Relaxed structures: SrBe2N2

Films of SrBe2N2 were cut with (100) or (101) faces. Each has the bulk's composition, and bare surfaces. The in-plane lattice was held at the bulk's, and all atoms relaxed.

SrBe2N2 (I4/mcm), relaxed in SG4 (VASP):
{"group": "I4/mcm", "cell": {"a": 5.594, "c": 7.448}, "sites": [["Be", "8h", 0.1268, 0.3732, 0], ["N", "8h", 0.1682, 0.3318, 0.5], ["Sr", "4a", 0, 0, 0.25]]}

SrBe2N2 (I4/mcm), relaxed in r2SCAN+rVV10 (our DFT code):
{"group": "I4/mcm", "cell": {"a": 5.593, "c": 7.507}, "sites": [["Be", "8h", 0.1268, 0.3732, 0], ["N", "8h", 0.168, 0.332, 0.5], ["Sr", "4a", 0, 0, 0.25]]}

The (100) surface of SrBe2N2 (I4/mcm), 11.2 Å film, relaxed in SG4 (VASP):
40
Lattice="5.594 0 0 0 7.4476 0 0 0 23.2736" pbc="T T F"
N 4.377 0 6.604
N 1.217 3.724 6.604
Be 0.281 0 6.782
Be 5.313 3.724 6.782
Sr 2.797 1.862 7.189
Sr 2.797 5.586 7.189
N 0.981 0 8.214
Be 4.748 0 8.197
Be 0.846 3.724 8.197
N 4.613 3.724 8.214
Be 2.083 0 9.441
N 3.73 0 9.383
N 1.864 3.724 9.383
Be 3.511 3.724 9.441
Sr 0 1.862 10.207
Sr 0 5.586 10.207
Be 3.416 0 10.985
Be 2.178 3.724 10.985
N 1.737 0 11.098
N 3.857 3.724 11.098
N 4.534 0 12.175
N 1.06 3.724 12.175
Be 0.619 0 12.289
Be 4.975 3.724 12.289
Sr 2.797 1.862 13.067
Sr 2.797 5.586 13.067
Be 4.88 0 13.832
Be 0.714 3.724 13.832
N 0.933 0 13.89
N 4.661 3.724 13.89
Be 1.951 0 15.077
N 3.778 0 15.059
N 1.816 3.724 15.059
Be 3.643 3.724 15.077
Sr 0 1.862 16.084
Sr 0 5.586 16.084
Be 3.078 0 16.492
Be 2.516 3.724 16.492
N 1.58 0 16.669
N 4.014 3.724 16.669

The (100) surface of SrBe2N2 (I4/mcm), 11.2 Å film, relaxed in r2SCAN+rVV10 (our DFT code):
40
Lattice="5.593 0 0 0 7.507 0 0 0 23.2736" pbc="T T F"
N 4.383 0 6.608
N 1.21 3.754 6.608
Be 0.282 0 6.787
Be 5.311 3.754 6.787
Sr 2.797 1.877 7.163
Sr 2.797 5.63 7.163
N 0.987 0 8.208
Be 4.739 0 8.195
Be 0.854 3.754 8.195
N 4.606 3.754 8.208
Be 2.089 0 9.439
N 3.734 0 9.386
N 1.859 3.754 9.386
Be 3.504 3.754 9.439
Sr 0 1.877 10.206
Sr 0 5.63 10.206
Be 3.417 0 10.986
Be 2.176 3.754 10.986
N 1.738 0 11.096
N 3.855 3.754 11.096
N 4.535 0 12.178
N 1.058 3.754 12.178
Be 0.621 0 12.288
Be 4.972 3.754 12.288
Sr 2.797 1.877 13.068
Sr 2.797 5.63 13.068
Be 4.885 0 13.834
Be 0.708 3.754 13.834
N 0.937 0 13.887
N 4.656 3.754 13.887
Be 1.942 0 15.078
N 3.784 0 15.066
N 1.809 3.754 15.066
Be 3.651 3.754 15.078
Sr 0 1.877 16.11
Sr 0 5.63 16.11
Be 3.079 0 16.486
Be 2.514 3.754 16.486
N 1.586 0 16.666
N 4.007 3.754 16.666

The (101) surface of SrBe2N2 (I4/mcm), 8.9 Å film, relaxed in HSE06 (our DFT code):
20
Lattice="5.4642 -0.0277 0 -2.5872 4.813 0 0 0 20.8073" pbc="T T F"
Be 3.097 0.714 6.776
N 3.962 1.917 6.81
Sr 0.948 2.472 6.977
N -0.525 4.613 7.419
Be -1.626 3.367 7.514
Be 1.055 0.182 8.71
N 2.894 3.703 8.85
Sr 3.83 1.012 9.356
N 1.073 1.532 9.61
Be 1.764 3.025 9.778
Be 0.433 2.168 11.029
N 1.125 3.662 11.198
Sr -1.633 4.181 11.451
N -0.697 1.491 11.957
Be 3.73 0.199 12.097
Be 3.823 1.827 13.293
N 2.723 0.581 13.389
Sr 1.25 2.722 13.831
N 3.7 3.25 13.997
Be -0.899 4.48 14.031

The (101) surface of SrBe2N2 (I4/mcm), 8.9 Å film, relaxed in PBEsol (our DFT code):
20
Lattice="5.4288 0 0 -2.5461 4.7947 0 0 0 20.8073" pbc="T T F"
Be 3.145 0.683 6.779
N 3.994 1.905 6.834
Sr 1.008 2.445 7.003
N -0.453 4.578 7.434
Be -1.56 3.337 7.521
Be 1.071 0.17 8.717
N 2.909 3.701 8.854
Sr 3.819 1.03 9.36
N 1.083 1.528 9.609
Be 1.769 3.031 9.78
Be 0.44 2.169 11.027
N 1.126 3.671 11.198
Sr -1.609 4.169 11.448
N -0.7 1.499 11.954
Be 3.685 0.234 12.09
Be 3.769 1.862 13.286
N 2.663 0.621 13.373
Sr 1.201 2.754 13.805
N 3.644 3.294 13.974
Be -0.935 4.516 14.028

The (101) surface of SrBe2N2 (I4/mcm), 8.9 Å film, relaxed in r2SCAN (our DFT code):
20
Lattice="5.4745 -0.0256 0 -2.5902 4.823 0 0 0 20.8073" pbc="T T F"
Be 3.11 0.707 6.766
N 3.968 1.919 6.812
Sr 0.96 2.475 6.964
N -0.519 4.62 7.416
Be -1.623 3.374 7.509
Be 1.057 0.182 8.707
N 2.902 3.712 8.847
Sr 3.837 1.017 9.354
N 1.076 1.535 9.607
Be 1.768 3.033 9.776
Be 0.436 2.174 11.031
N 1.127 3.672 11.2
Sr -1.633 4.189 11.453
N -0.698 1.495 11.96
Be 3.737 0.202 12.1
Be 3.827 1.833 13.299
N 2.723 0.587 13.391
Sr 1.243 2.731 13.843
N -1.764 3.288 13.995
Be -0.906 4.499 14.041

The (101) surface of SrBe2N2 (I4/mcm), 8.9 Å film, relaxed in SG4 (VASP):
20
Lattice="5.4328 -0.0027 0 -2.5505 4.797 0 0 0 20.8073" pbc="T T F"
Be 3.14 0.688 6.786
N 3.986 1.91 6.82
Sr 1.006 2.451 6.994
N -0.466 4.583 7.428
Be -1.567 3.338 7.519
Be 1.066 0.173 8.712
N 2.903 3.702 8.849
Sr 3.818 1.031 9.365
N 1.081 1.528 9.608
Be 1.765 3.032 9.777
Be 0.443 2.167 11.03
N 1.127 3.671 11.199
Sr -1.61 4.168 11.443
N -0.694 1.497 11.958
Be 3.693 0.229 12.095
Be 3.776 1.861 13.288
N 2.674 0.616 13.38
Sr 1.202 2.748 13.813
N 3.655 3.287 13.987
Be -0.931 4.511 14.022

The (101) surface of SrBe2N2 (I4/mcm), 8.9 Å film, relaxed in r2SCAN+rVV10 (our DFT code):
20
Lattice="5.4526 -0.0152 0 -2.5707 4.8086 0 0 0 20.8073" pbc="T T F"
Be 3.121 0.695 6.767
N 3.967 1.915 6.815
Sr 0.983 2.459 6.971
N -0.492 4.601 7.425
Be -1.597 3.359 7.511
Be 1.062 0.176 8.713
N 2.904 3.704 8.849
Sr 3.826 1.024 9.356
N 1.081 1.529 9.611
Be 1.766 3.03 9.776
Be 0.439 2.17 11.031
N 1.124 3.671 11.196
Sr -1.621 4.176 11.451
N -0.699 1.497 11.958
Be 3.713 0.216 12.095
Be 3.802 1.842 13.296
N 2.696 0.6 13.383
Sr 1.222 2.741 13.836
N 3.691 3.271 13.992
Be -0.917 4.506 14.04
